Crystal record: CuAuZnGeTe4 (I-4)

This crystal was built from Cu2ZnGeS4 (I-4) by replacing 50% of the Cu by Au in an ordered pattern, then replacing S by Te.

Structure relaxed by r2SCAN in our DFT code. Relaxed separately: PBEsol (our DFT code), the machine-learned potential PET-MAD-S 1.6 and the hybrid HSE06 (our DFT code).

Computing times, on virtual CPUs of a shared AMD EPYC server
Method | k-points | One run
r2SCAN (our DFT code) | 9×9×9 | 2.4 min on 2 CPUs
PBEsol (our DFT code) | 9×9×9 | 3.3 min on 1 CPU
MS1 (VASP) | 9×9×9 | not given
r2SCAN+D3(BJ)-ATM+SOC (our DFT code) | 9×9×9 | 2.1 min on 6 CPUs
HSE06 (our DFT code) | 9×9×9 | 1.9 min on 16 CPUs
PET-MAD-S 1.6 | n/a | under 1 s on 1 CPU
One run is the wall time to compute the 8-atom cell from scratch, at fixed geometry with those k-points, plus any analysis of its bands, orbitals and charges, which differs between methods.

The density of states is a broadened average over interpolated bands, and can be 20% or more from the value at the Fermi level itself.

The crystal is tetragonal (I-4). Its primitive cell in JSON:
{"lattice_angstrom": [[-3.0523, 3.0523, 6.1318], [3.0523, -3.0523, 6.1318], [3.0523, 3.0523, -6.1318]], "species": ["Te", "Te", "Te", "Te", "Au", "Cu", "Zn", "Ge"], "fractional": [[0.6116, 0.1212, 0.99], [0.8788, 0.8688, 0.4903], [0.1312, 0.6215, 0.01], [0.3785, 0.3884, 0.5097], [0.0, 0.0, 0.0], [0.25, 0.75, 0.5], [0.5, 0.5, 0.0], [0.75, 0.25, 0.5]]}

Formation energy (eV/atom): r2SCAN gives −0.186, PBEsol gives −0.105, PET-MAD-S 1.6 gives −0.193, HSE06 gives −0.253
Volume per atom (Å³): r2SCAN gives 28.56, PBEsol gives 27.94, PET-MAD-S 1.6 gives 28.63, HSE06 gives 28.78
Bulk modulus (GPa): PET-MAD-S 1.6 gives 53
Density of states at E_F (states/eV per atom): r2SCAN gives 0.06, PBEsol gives 0.12
Highest phonon at Γ (cm⁻¹): r2SCAN gives 205, PBEsol gives 202, PET-MAD-S 1.6 gives 199

It has no band gap in r2SCAN, and the states at the Fermi level are mainly Te p.

At 0 K, r2SCAN finds no imaginary vibration at the zone centre.